Monoclinic Ta6MnCoC8 from first principles

The starting structure is that of Sc3RuC4 (C2/m), with Ru replaced by equal parts of Mn and Co and Sc replaced by Ta in one ordered arrangement.

The geometry is from PBEsol (VASP, 520 eV cutoff) under symmetry constraints. Values from the machine-learned potential MACE-MPA-0 follow a separate relaxation.

Computing times, on virtual CPUs of a shared server
Method | k-points | One run
PBEsol (VASP) | 8×8×6 | 2.3 min on 16 CPUs
MACE-MPA-0 | n/a | under 1 s on 1 CPU
One run is the wall time to compute the 16-atom cell from scratch, at fixed geometry with those k-points, plus any analysis of its bands, orbitals and charges, which differs between methods.

The density of states is a broadened average over interpolated bands, and can be 20% or more from the value at the Fermi level itself. The properties listed below are for a state with no moment on Co or Mn. The formation energy's elemental references include diamond-cubic C and antiferromagnetic fcc Mn. The k-mesh alone can make changes of about 3% in the density of states, so its trend here is hardly resolved.

Method | Formation energy (eV/atom) | Volume per atom (Å³) | Bulk modulus (GPa) | Density of states within 0.4 eV of E_F (states/eV per atom)
PBEsol | −0.257 | 10.09 | n/a | 0.48
MACE-MPA-0 | −0.269 | 10.30 | 344 | n/a

It has no band gap in PBEsol.

At 0 K, MACE-MPA-0 finds no imaginary vibration at the zone centre.

{"space_group": "C2/m (No. 12)", "abc_angstrom": [11.988, 4.399, 6.35], "angles": [90, 105.42, 90], "sites": [["C", "8j", 0.3715, 0.1733, 0.4358], ["C", "8j", 0.1286, 0.3256, 0.0655], ["Mn", "2a", 0, 0, 0], ["Co", "2c", 0, 0, 0.5], ["Ta", "4i", 0.4998, 0, 0.2474], ["Ta", "4i", 0.1877, 0, 0.3446], ["Ta", "4i", 0.8125, 0, 0.1563]]}